Relaxed structures: HfNb2Pd15Si3

A uniaxial stress strained HfNb2Pd15Si3 along [010]. Positive strain is tensile. Indices refer to the conventional cell of the ordered crystal (Cmmm). On the tetragonal axes of the simpler crystal in which Hf and Nb aren't told apart, [010] is of the type <110>. The atoms and the rest of the lattice relaxed, so that the only stress is the imposed one.

HfNb2Pd15Si3 (Cmmm), -1.6% uniaxial strain along [010], relaxed in r2SCAN:
{"group": "Cmmm", "cell": {"a": 5.61, "b": 16.542, "c": 6.915}, "sites": [["Hf", "2a", 0, 0, 0], ["Nb", "4i", 0, 0.3336, 0], ["Pd", "2b", 0, 0.5, 0], ["Pd", "4i", 0, 0.1679, 0], ["Pd", "8m", 0.25, 0.25, 0.2893], ["Pd", "16r", 0.2476, 0.4158, 0.2899], ["Si", "2c", 0, 0.5, 0.5], ["Si", "4j", 0, 0.1664, 0.5]]}

HfNb2Pd15Si3 (Cmmm), -1.6% uniaxial strain along [010], relaxed in PBEsol:
{"group": "Cmmm", "cell": {"a": 5.579, "b": 16.455, "c": 6.866}, "sites": [["Hf", "2a", 0, 0, 0], ["Nb", "4i", 0, 0.3335, 0], ["Pd", "2b", 0, 0.5, 0], ["Pd", "4i", 0, 0.1679, 0], ["Pd", "8m", 0.25, 0.25, 0.2885], ["Pd", "16r", 0.2476, 0.4157, 0.2892], ["Si", "2c", 0, 0.5, 0.5], ["Si", "4j", 0, 0.1664, 0.5]]}

HfNb2Pd15Si3 (Cmmm), -0.8% uniaxial strain along [010], relaxed in r2SCAN:
{"group": "Cmmm", "cell": {"a": 5.599, "b": 16.676, "c": 6.894}, "sites": [["Hf", "2a", 0, 0, 0], ["Nb", "4i", 0, 0.3335, 0], ["Pd", "2b", 0, 0.5, 0], ["Pd", "4i", 0, 0.1679, 0], ["Pd", "8m", 0.25, 0.25, 0.2891], ["Pd", "16r", 0.2476, 0.4157, 0.2897], ["Si", "2c", 0, 0.5, 0.5], ["Si", "4j", 0, 0.1664, 0.5]]}

HfNb2Pd15Si3 (Cmmm), -0.8% uniaxial strain along [010], relaxed in PBEsol:
{"group": "Cmmm", "cell": {"a": 5.569, "b": 16.589, "c": 6.845}, "sites": [["Hf", "2a", 0, 0, 0], ["Nb", "4i", 0, 0.3334, 0], ["Pd", "2b", 0, 0.5, 0], ["Pd", "4i", 0, 0.1679, 0], ["Pd", "8m", 0.25, 0.25, 0.2884], ["Pd", "16r", 0.2476, 0.4157, 0.289], ["Si", "2c", 0, 0.5, 0.5], ["Si", "4j", 0, 0.1664, 0.5]]}

HfNb2Pd15Si3 (Cmmm), +0.8% uniaxial strain along [010], relaxed in r2SCAN:
{"group": "Cmmm", "cell": {"a": 5.58, "b": 16.945, "c": 6.846}, "sites": [["Hf", "2a", 0, 0, 0], ["Nb", "4i", 0, 0.3334, 0], ["Pd", "2b", 0, 0.5, 0], ["Pd", "4i", 0, 0.1678, 0], ["Pd", "8m", 0.25, 0.25, 0.2887], ["Pd", "16r", 0.2476, 0.4156, 0.2892], ["Si", "2c", 0, 0.5, 0.5], ["Si", "4j", 0, 0.1665, 0.5]]}

HfNb2Pd15Si3 (Cmmm), +0.8% uniaxial strain along [010], relaxed in PBEsol:
{"group": "Cmmm", "cell": {"a": 5.55, "b": 16.856, "c": 6.797}, "sites": [["Hf", "2a", 0, 0, 0], ["Nb", "4i", 0, 0.3333, 0], ["Pd", "2b", 0, 0.5, 0], ["Pd", "4i", 0, 0.1678, 0], ["Pd", "8m", 0.25, 0.25, 0.288], ["Pd", "16r", 0.2475, 0.4155, 0.2886], ["Si", "2c", 0, 0.5, 0.5], ["Si", "4j", 0, 0.1665, 0.5]]}

HfNb2Pd15Si3 (Cmmm), +1.6% uniaxial strain along [010], relaxed in r2SCAN:
{"group": "Cmmm", "cell": {"a": 5.572, "b": 17.08, "c": 6.819}, "sites": [["Hf", "2a", 0, 0, 0], ["Nb", "4i", 0, 0.3333, 0], ["Pd", "2b", 0, 0.5, 0], ["Pd", "4i", 0, 0.1678, 0], ["Pd", "8m", 0.25, 0.25, 0.2885], ["Pd", "16r", 0.2477, 0.4155, 0.289], ["Si", "2c", 0, 0.5, 0.5], ["Si", "4j", 0, 0.1666, 0.5]]}

HfNb2Pd15Si3 (Cmmm), +1.6% uniaxial strain along [010], relaxed in PBEsol:
{"group": "Cmmm", "cell": {"a": 5.542, "b": 16.99, "c": 6.77}, "sites": [["Hf", "2a", 0, 0, 0], ["Nb", "4i", 0, 0.3332, 0], ["Pd", "2b", 0, 0.5, 0], ["Pd", "4i", 0, 0.1678, 0], ["Pd", "8m", 0.25, 0.25, 0.2878], ["Pd", "16r", 0.2475, 0.4154, 0.2884], ["Si", "2c", 0, 0.5, 0.5], ["Si", "4j", 0, 0.1666, 0.5]]}

HfNb2Pd15Si3 (Cmmm), +1.6% uniaxial strain along [010], other dimensions held, relaxed in r2SCAN:
{"group": "Cmmm", "cell": {"a": 5.59, "b": 17.08, "c": 6.871}, "sites": [["Hf", "2a", 0, 0, 0], ["Nb", "4i", 0, 0.3333, 0], ["Pd", "2b", 0, 0.5, 0], ["Pd", "4i", 0, 0.1679, 0], ["Pd", "8m", 0.25, 0.25, 0.2884], ["Pd", "16r", 0.2476, 0.4155, 0.289], ["Si", "2c", 0, 0.5, 0.5], ["Si", "4j", 0, 0.1665, 0.5]]}

HfNb2Pd15Si3 (Cmmm), +1.6% uniaxial strain along [010], other dimensions held, relaxed in PBEsol:
{"group": "Cmmm", "cell": {"a": 5.559, "b": 16.99, "c": 6.822}, "sites": [["Hf", "2a", 0, 0, 0], ["Nb", "4i", 0, 0.3332, 0], ["Pd", "2b", 0, 0.5, 0], ["Pd", "4i", 0, 0.1678, 0], ["Pd", "8m", 0.25, 0.25, 0.2878], ["Pd", "16r", 0.2475, 0.4154, 0.2884], ["Si", "2c", 0, 0.5, 0.5], ["Si", "4j", 0, 0.1665, 0.5]]}
